Monoclinic Fe6Co2NiPd3 from first principles

This crystal was modelled from Fe2PtPd (Cmmm) by replacing Pt by Ni, then replacing 66.7% of the Ni by Co in an ordered pattern.

Method
The geometry is from PBEsol (420 eV cutoff) under symmetry constraints. Values from the machine-learned potential PET-OMat-S and r2SCAN follow a separate relaxation.

Computing times, on virtual CPUs of a shared AMD EPYC server
Method | k-points | One run
PBEsol | 7×7×6 | 2.5 min on 2 CPUs
r2SCAN | 7×7×6 | 2.5 min on 2 CPUs
PET-OMat-S | n/a | under 1 s on 1 CPU
PBEsol+DMFT (w2dynamics) | 8×8×6 | not given
One run is the wall time to compute the 12-atom cell from scratch, at fixed geometry with those k-points, plus any analysis of its bands, orbitals and charges, which differs between methods. DMFT's k-points and times are for primitive cells, which can have fewer atoms, and one run covers its bands and all the iterations of its loop.

Bulk Fe6Co2NiPd3 was computed with parallel spins. At its relaxed geometry under PBEsol, the lower of two antiparallel starts ends about 75 meV per magnetic atom higher, and no other order was tried.

Properties
Property | PBEsol | PET-OMat-S | r2SCAN
Formation energy (eV/atom) | 0.049 | 0.020 | −0.036
Spin moment per atom (μB) | 1.74 | n/a | 1.97
Volume per atom (Å³) | 12.07 | 12.64 | 12.68
Bulk modulus (GPa) | 208 | 159 | n/a

It has no band gap in PBEsol, and the states at the Fermi level are mainly Fe d and Co d. The hybrid HSE06 in a DFT program has no result, as its relaxation didn't settle in 14 steps. Dynamical mean-field theory (PBEsol+DMFT in w2dynamics; U = 7.3 eV and J = 0.88 eV on Co d; U = 6.6 eV and J = 0.82 eV on Fe d; U = 8.5 eV and J = 0.93 eV on Ni d; U = 5.1 eV and J = 0.7 eV on Pd d) describes the paramagnet at 600 K. Such results depend on U and J. The paramagnet is a bad metal, in which d electrons of Fe scatter too strongly to form quasiparticles, so it has no mass enhancement. It has unscreened d moments of up to 2.4 μB.

Stability
At 0 K, PBEsol finds no imaginary vibration at the zone centre, though r2SCAN finds it unstable, with imaginary vibration at the zone centre (down to 50i cm⁻¹). In PBEsol it is unstable against its elements.

Structure
data_Fe6Co2NiPd3
_symmetry_space_group_name_H-M 'C2/m'
_symmetry_Int_Tables_number 12
_cell_length_a 7.313
_cell_length_b 7.195
_cell_length_c 5.788
_cell_angle_alpha 90
_cell_angle_beta 107.96
_cell_angle_gamma 90
loop_
_atom_site_label
_atom_site_fract_x
_atom_site_fract_y
_atom_site_fract_z
Fe1 0.0827 0.2518 0.3345
Fe2 0.25 0.25 0
Pd1 0.1654 0 0.6688
Pd2 0 0.5 0
Ni1 0 0 0
Co1 0.331 0 0.3327